Computed properties of NaSnF2Br (P21/m)

The starting structure is a calculated one from the Alexandria database (agm004998560).

We optimised the atoms and lattice with plane-wave PBEsol in VASP, keeping the symmetry. We then ran the hybrid HSE06 (VASP) on the result. For comparison we relaxed it with the machine-learned potential PET-MAD-S 1.6.

Computing times, on virtual CPUs of a shared Intel Xeon server
Method | k-points | One run
PBEsol (VASP) | 4×6×3 | 5.8 min on 1 CPU
MS0 (VASP) | 4×6×3 | 7 min on 2 CPUs
HSE06 (VASP) | 3×4×2 | 10 min on 8 CPUs
PET-MAD-S 1.6 | n/a | under 1 s on 1 CPU
One run is the wall time to compute the 10-atom cell from scratch, at fixed geometry with those k-points, plus any analysis of its bands, orbitals and charges, which differs between methods. Semilocal runs correct the energies, forces and stresses of HSE06 (VASP) for a coarse k-mesh, and a single run's time leaves them out.

The formation energy's elemental references include the Br2 molecule. The HSE06 k-mesh is coarse, which can put its gap about 0.05 eV off.

Property | Method and value
Band gap (eV) | PBEsol gives 3.11, HSE06 gives 4.10
Formation energy (eV/atom) | PBEsol gives −2.066, PET-MAD-S 1.6 gives −2.226
Volume per atom (Å³) | PBEsol gives 20.44, PET-MAD-S 1.6 gives 20.71
Bulk modulus (GPa) | PET-MAD-S 1.6 gives 26
Harmonic-mean hole mass (m_e) | HSE06 gives 1.18

In PBEsol the gap is nearly direct; the valence edge is mainly Br p and Sn s.

At 0 K, PBEsol finds almost no stiffness against one strain.

The crystal is monoclinic (P21/m). Its primitive cell in extended XYZ format, in Å:
10
Lattice="6.5623 0 -0.0044 0 4.0446 0 -1.6498 0 7.7008" pbc="T T T"
F 6.223 3.033 0.813
F -1.311 1.011 6.883
F 5.47 3.033 5.008
F -0.558 1.011 2.689
Na 0.431 3.033 3.198
Na 4.481 1.011 4.499
Br 3.267 3.033 2.355
Br 1.646 1.011 5.341
Sn -0.104 3.033 6.883
Sn 5.017 1.011 0.813

Na has 3 Br at 2.96 to 3.19 and 4 F at 2.31 to 2.50 Å; Sn has 2 Br at 3.09 and 4 F at 2.12 to 2.49 Å.